Relaxed structures: WRu3

Films of WRu3 with (100) faces were cut to different thicknesses. Each has the bulk's composition, and bare surfaces. The in-plane lattice was held at the bulk's, and all atoms relaxed.

WRu3 (I4/mmm), relaxed in PBEsol:
{"group": "I4/mmm", "cell": {"a": 3.812, "c": 7.67}, "sites": [["Ru", "2b", 0, 0, 0.5], ["Ru", "4d", 0, 0.5, 0.25], ["W", "2a", 0, 0, 0]]}

WRu3 (I4/mmm), relaxed in r2SCAN+SOC:
{"group": "I4/mmm", "cell": {"a": 3.828, "c": 7.703}, "sites": [["Ru", "2b", 0, 0, 0.5], ["Ru", "4d", 0, 0.5, 0.25], ["W", "2a", 0, 0, 0]]}

The (100) surface of WRu3 (I4/mmm), 3.8 Å film, relaxed in r2SCAN:
8
Lattice="7.7003 0 0 0 3.8284 0 0 0 14.906" pbc="T T F"
Ru 1.999 0 6.588
Ru 5.701 0 6.588
Ru 0 1.914 6.552
W 3.85 1.914 6.797
W 0 0 8.109
Ru 1.851 1.914 8.318
Ru 5.85 1.914 8.318
Ru 3.85 0 8.354

The (100) surface of WRu3 (I4/mmm), 3.8 Å film, relaxed in PBEsol:
8
Lattice="7.67 0 0 0 3.8121 0 0 0 14.906" pbc="T T F"
Ru 1.954 0 6.605
Ru 5.716 0 6.605
Ru 0 1.906 6.603
W 3.835 1.906 6.736
W 0 0 8.17
Ru 3.835 0 8.303
Ru 1.881 1.906 8.301
Ru 5.789 1.906 8.301

The (100) surface of WRu3 (I4/mmm), 3.8 Å film, relaxed in r2SCAN+SOC:
8
Lattice="7.7034 0 0 0 3.8282 0 0 0 14.906" pbc="T T F"
Ru 0 1.914 6.541
Ru 2.008 0 6.585
Ru 5.695 0 6.585
W 3.852 1.914 6.807
W 0 0 8.099
Ru 1.843 1.914 8.321
Ru 5.86 1.914 8.321
Ru 3.852 0 8.365

The (100) surface of WRu3 (I4/mmm), 5.7 Å film, relaxed in r2SCAN:
12
Lattice="7.7003 0 0 0 3.8284 0 0 0 16.812" pbc="T T F"
Ru 1.995 0 6.545
Ru 5.705 0 6.545
Ru 0 1.914 6.63
W 3.85 1.914 6.563
W 0 0 8.406
Ru 3.85 0 8.406
Ru 2.022 1.914 8.406
Ru 5.679 1.914 8.406
Ru 0 1.914 10.182
W 3.85 1.914 10.249
Ru 1.995 0 10.268
Ru 5.705 0 10.268

The (100) surface of WRu3 (I4/mmm), 5.7 Å film, relaxed in PBEsol:
12
Lattice="7.67 0 0 0 3.8121 0 0 0 16.812" pbc="T T F"
Ru 1.972 0 6.562
Ru 5.698 0 6.562
Ru 0 1.906 6.623
W 3.835 1.906 6.562
W 0 0 8.406
Ru 3.835 0 8.406
Ru 2.004 1.906 8.406
Ru 5.666 1.906 8.406
Ru 1.972 0 10.25
Ru 5.698 0 10.25
Ru 0 1.906 10.19
W 3.835 1.906 10.251

The (100) surface of WRu3 (I4/mmm), 5.7 Å film, relaxed in r2SCAN+SOC:
12
Lattice="7.7034 0 0 0 3.8282 0 0 0 16.812" pbc="T T F"
Ru 1.997 0 6.542
Ru 5.707 0 6.542
Ru 0 1.914 6.628
W 3.852 1.914 6.565
W 0 0 8.406
Ru 3.852 0 8.406
Ru 2.016 1.914 8.406
Ru 5.687 1.914 8.406
Ru 0 1.914 10.184
W 3.852 1.914 10.247
Ru 1.997 0 10.27
Ru 5.707 0 10.27

The (100) surface of WRu3 (I4/mmm), 7.6 Å film, relaxed in r2SCAN:
16
Lattice="7.7003 0 0 0 3.8284 0 0 0 18.7181" pbc="T T F"
Ru 1.946 0 6.538
Ru 5.754 0 6.538
Ru 0 1.914 6.631
W 3.85 1.914 6.649
W 0 0 8.318
Ru 3.85 0 8.319
Ru 1.942 1.914 8.39
Ru 5.759 1.914 8.39
Ru 1.909 0 10.328
Ru 5.792 0 10.328
Ru 0 1.914 10.399
W 3.85 1.914 10.4
W 0 0 12.069
Ru 3.85 0 12.087
Ru 1.904 1.914 12.18
Ru 5.796 1.914 12.18

The (100) surface of WRu3 (I4/mmm), 7.6 Å film, relaxed in PBEsol:
16
Lattice="7.67 0 0 0 3.8121 0 0 0 18.7181" pbc="T T F"
Ru 1.932 0 6.555
Ru 5.738 0 6.555
Ru 0 1.906 6.641
W 3.835 1.906 6.645
W 0 0 8.337
Ru 3.835 0 8.324
Ru 1.934 1.906 8.397
Ru 5.736 1.906 8.397
Ru 1.901 0 10.321
Ru 5.769 0 10.321
Ru 0 1.906 10.394
W 3.835 1.906 10.382
W 0 0 12.073
Ru 3.835 0 12.077
Ru 1.903 1.906 12.163
Ru 5.767 1.906 12.163

The (100) surface of WRu3 (I4/mmm), 7.6 Å film, relaxed in r2SCAN+SOC:
16
Lattice="7.7034 0 0 0 3.8282 0 0 0 18.7181" pbc="T T F"
Ru 1.948 0 6.538
Ru 5.756 0 6.538
Ru 0 1.914 6.629
W 3.852 1.914 6.65
W 0 0 8.319
Ru 3.852 0 8.324
Ru 1.94 1.914 8.388
Ru 5.764 1.914 8.388
Ru 1.912 0 10.33
Ru 5.791 0 10.33
Ru 0 1.914 10.394
W 3.852 1.914 10.399
W 0 0 12.068
Ru 3.852 0 12.089
Ru 1.904 1.914 12.18
Ru 5.8 1.914 12.18

The (100) surface of WRu3 (I4/mmm), 9.5 Å film, relaxed in r2SCAN:
20
Lattice="7.7003 0 0 0 3.8284 0 0 0 20.6241" pbc="T T F"
Ru 1.974 0 6.531
Ru 5.727 0 6.531
Ru 0 1.914 6.631
W 3.85 1.914 6.621
W 0 0 8.351
Ru 3.85 0 8.363
Ru 1.949 1.914 8.397
Ru 5.751 1.914 8.397
Ru 1.931 0 10.312
Ru 5.769 0 10.312
Ru 0 1.914 10.312
W 3.85 1.914 10.312
Ru 1.949 1.914 12.227
Ru 5.751 1.914 12.227
W 0 0 12.273
Ru 3.85 0 12.261
Ru 0 1.914 13.993
W 3.85 1.914 14.003
Ru 1.974 0 14.093
Ru 5.727 0 14.093

The (100) surface of WRu3 (I4/mmm), 9.5 Å film, relaxed in PBEsol:
20
Lattice="7.67 0 0 0 3.8121 0 0 0 20.6241" pbc="T T F"
Ru 1.951 0 6.554
Ru 5.719 0 6.554
Ru 0 1.906 6.638
W 3.835 1.906 6.622
W 0 0 8.368
Ru 3.835 0 8.366
Ru 1.94 1.906 8.407
Ru 5.73 1.906 8.407
Ru 1.923 0 10.312
Ru 5.747 0 10.312
Ru 0 1.906 10.312
W 3.835 1.906 10.312
Ru 1.94 1.906 12.217
Ru 5.73 1.906 12.217
W 0 0 12.256
Ru 3.835 0 12.259
Ru 0 1.906 13.986
W 3.835 1.906 14.002
Ru 1.951 0 14.07
Ru 5.719 0 14.07

The (100) surface of WRu3 (I4/mmm), 9.5 Å film, relaxed in r2SCAN+SOC:
20
Lattice="7.7034 0 0 0 3.8282 0 0 0 20.6241" pbc="T T F"
Ru 1.976 0 6.531
Ru 5.727 0 6.531
Ru 0 1.914 6.63
W 3.852 1.914 6.621
W 0 0 8.351
Ru 3.852 0 8.366
Ru 1.948 1.914 8.397
Ru 5.755 1.914 8.397
Ru 1.931 0 10.312
Ru 5.773 0 10.312
Ru 0 1.914 10.312
W 3.852 1.914 10.312
Ru 1.948 1.914 12.227
Ru 5.755 1.914 12.227
W 0 0 12.273
Ru 3.852 0 12.258
Ru 0 1.914 13.994
W 3.852 1.914 14.003
Ru 1.976 0 14.093
Ru 5.727 0 14.093
